Relaxed structures: Ag12In3Sn

In Ag12In3Sn, every In atom was replaced by Ga or Bi. Each began in the structure of Ag12In3Sn, and the atoms and the lattice relaxed within its symmetry.

Ag12In3Sn (P4/mmm), relaxed in PBEsol (our DFT code):
{"group": "P4/mmm", "cell": {"a": 4.135, "c": 16.711}, "sites": [["Ag", "1a", 0, 0, 0], ["Ag", "1b", 0, 0, 0.5], ["Ag", "2g", 0, 0, 0.2488], ["Ag", "4i", 0, 0.5, 0.1242], ["Ag", "4i", 0, 0.5, 0.373], ["In", "1c", 0.5, 0.5, 0], ["In", "2h", 0.5, 0.5, 0.2488], ["Sn", "1d", 0.5, 0.5, 0.5]]}

Ag12In3Sn (P4/mmm), relaxed in r2SCAN+D3(BJ) (our DFT code):
{"group": "P4/mmm", "cell": {"a": 4.15, "c": 16.757}, "sites": [["Ag", "1a", 0, 0, 0], ["Ag", "1b", 0, 0, 0.5], ["Ag", "2g", 0, 0, 0.2489], ["Ag", "4i", 0, 0.5, 0.1242], ["Ag", "4i", 0, 0.5, 0.373], ["In", "1c", 0.5, 0.5, 0], ["In", "2h", 0.5, 0.5, 0.2487], ["Sn", "1d", 0.5, 0.5, 0.5]]}

Ag12In3Sn (P4/mmm), relaxed in TM (VASP):
{"group": "P4/mmm", "cell": {"a": 4.138, "c": 16.726}, "sites": [["Ag", "1a", 0, 0, 0], ["Ag", "1b", 0, 0, 0.5], ["Ag", "2g", 0, 0, 0.2491], ["Ag", "4i", 0, 0.5, 0.1243], ["Ag", "4i", 0, 0.5, 0.3735], ["In", "1c", 0.5, 0.5, 0], ["In", "2h", 0.5, 0.5, 0.2489], ["Sn", "1d", 0.5, 0.5, 0.5]]}

Ag12In3Sn (P4/mmm), relaxed in HSE06 (our DFT code):
{"group": "P4/mmm", "cell": {"a": 4.207, "c": 17.003}, "sites": [["Ag", "1a", 0, 0, 0], ["Ag", "1b", 0, 0, 0.5], ["Ag", "2g", 0, 0, 0.2487], ["Ag", "4i", 0, 0.5, 0.1241], ["Ag", "4i", 0, 0.5, 0.373], ["In", "1c", 0.5, 0.5, 0], ["In", "2h", 0.5, 0.5, 0.2487], ["Sn", "1d", 0.5, 0.5, 0.5]]}

Ag12In3Sn (P4/mmm), relaxed in vdW-DF (SIESTA):
{"group": "P4/mmm", "cell": {"a": 4.347, "c": 17.607}, "sites": [["Ag", "1a", 0, 0, 0], ["Ag", "1b", 0, 0, 0.5], ["Ag", "2g", 0, 0, 0.2483], ["Ag", "4i", 0, 0.5, 0.1241], ["Ag", "4i", 0, 0.5, 0.3725], ["In", "1c", 0.5, 0.5, 0], ["In", "2h", 0.5, 0.5, 0.2487], ["Sn", "1d", 0.5, 0.5, 0.5]]}

Ag12Ga3Sn (P4/mmm), relaxed in PBEsol (our DFT code):
{"group": "P4/mmm", "cell": {"a": 4.066, "c": 16.315}, "sites": [["Ag", "1a", 0, 0, 0], ["Ag", "1b", 0, 0, 0.5], ["Ag", "2g", 0, 0, 0.2446], ["Ag", "4i", 0, 0.5, 0.1222], ["Ag", "4i", 0, 0.5, 0.3669], ["Ga", "1c", 0.5, 0.5, 0], ["Ga", "2h", 0.5, 0.5, 0.2455], ["Sn", "1d", 0.5, 0.5, 0.5]]}

Ag12Ga3Sn (P4/mmm), relaxed in r2SCAN+D3(BJ) (our DFT code):
{"group": "P4/mmm", "cell": {"a": 4.08, "c": 16.35}, "sites": [["Ag", "1a", 0, 0, 0], ["Ag", "1b", 0, 0, 0.5], ["Ag", "2g", 0, 0, 0.2445], ["Ag", "4i", 0, 0.5, 0.1221], ["Ag", "4i", 0, 0.5, 0.3668], ["Ga", "1c", 0.5, 0.5, 0], ["Ga", "2h", 0.5, 0.5, 0.2453], ["Sn", "1d", 0.5, 0.5, 0.5]]}

Ag12Ga3Sn (P4/mmm), relaxed in HSE06 (our DFT code):
{"group": "P4/mmm", "cell": {"a": 4.133, "c": 16.635}, "sites": [["Ag", "1a", 0, 0, 0], ["Ag", "1b", 0, 0, 0.5], ["Ag", "2g", 0, 0, 0.2451], ["Ag", "4i", 0, 0.5, 0.1224], ["Ag", "4i", 0, 0.5, 0.3675], ["Ga", "1c", 0.5, 0.5, 0], ["Ga", "2h", 0.5, 0.5, 0.2457], ["Sn", "1d", 0.5, 0.5, 0.5]]}

Ag12Bi3Sn (P4/mmm), relaxed in PBEsol (our DFT code) (doubtful: the k-mesh, or the interpolation on it, may be too coarse):
{"group": "P4/mmm", "cell": {"a": 4.321, "c": 16.517}, "sites": [["Ag", "1a", 0, 0, 0], ["Ag", "1b", 0, 0, 0.5], ["Ag", "2g", 0, 0, 0.2544], ["Ag", "4i", 0, 0.5, 0.1269], ["Ag", "4i", 0, 0.5, 0.3817], ["Bi", "1c", 0.5, 0.5, 0], ["Bi", "2h", 0.5, 0.5, 0.2538], ["Sn", "1d", 0.5, 0.5, 0.5]]}

Ag12Bi3Sn (P4/mmm), relaxed in r2SCAN+D3(BJ) (our DFT code) (doubtful: the k-mesh, or the interpolation on it, may be too coarse):
{"group": "P4/mmm", "cell": {"a": 4.317, "c": 16.755}, "sites": [["Ag", "1a", 0, 0, 0], ["Ag", "1b", 0, 0, 0.5], ["Ag", "2g", 0, 0, 0.2533], ["Ag", "4i", 0, 0.5, 0.1269], ["Ag", "4i", 0, 0.5, 0.3818], ["Bi", "1c", 0.5, 0.5, 0], ["Bi", "2h", 0.5, 0.5, 0.2544], ["Sn", "1d", 0.5, 0.5, 0.5]]}

Ag12Bi3Sn (P4/mmm), relaxed in TM (VASP) (doubtful: the k-mesh, or the interpolation on it, may be too coarse):
{"group": "P4/mmm", "cell": {"a": 4.313, "c": 16.591}, "sites": [["Ag", "1a", 0, 0, 0], ["Ag", "1b", 0, 0, 0.5], ["Ag", "2g", 0, 0, 0.2541], ["Ag", "4i", 0, 0.5, 0.1269], ["Ag", "4i", 0, 0.5, 0.3816], ["Bi", "1c", 0.5, 0.5, 0], ["Bi", "2h", 0.5, 0.5, 0.254], ["Sn", "1d", 0.5, 0.5, 0.5]]}

Ag12Bi3Sn (P4/mmm), relaxed in HSE06 (our DFT code) (doubtful: the k-mesh, or the interpolation on it, may be too coarse):
{"group": "P4/mmm", "cell": {"a": 4.373, "c": 16.963}, "sites": [["Ag", "1a", 0, 0, 0], ["Ag", "1b", 0, 0, 0.5], ["Ag", "2g", 0, 0, 0.2529], ["Ag", "4i", 0, 0.5, 0.1267], ["Ag", "4i", 0, 0.5, 0.3814], ["Bi", "1c", 0.5, 0.5, 0], ["Bi", "2h", 0.5, 0.5, 0.2546], ["Sn", "1d", 0.5, 0.5, 0.5]]}

Ag12Bi3Sn (P4/mmm), relaxed in vdW-DF (SIESTA) (doubtful: the k-mesh, or the interpolation on it, may be too coarse):
{"group": "P4/mmm", "cell": {"a": 4.508, "c": 17.634}, "sites": [["Ag", "1a", 0, 0, 0], ["Ag", "1b", 0, 0, 0.5], ["Ag", "2g", 0, 0, 0.2517], ["Ag", "4i", 0, 0.5, 0.1265], ["Ag", "4i", 0, 0.5, 0.3806], ["Bi", "1c", 0.5, 0.5, 0], ["Bi", "2h", 0.5, 0.5, 0.2539], ["Sn", "1d", 0.5, 0.5, 0.5]]}
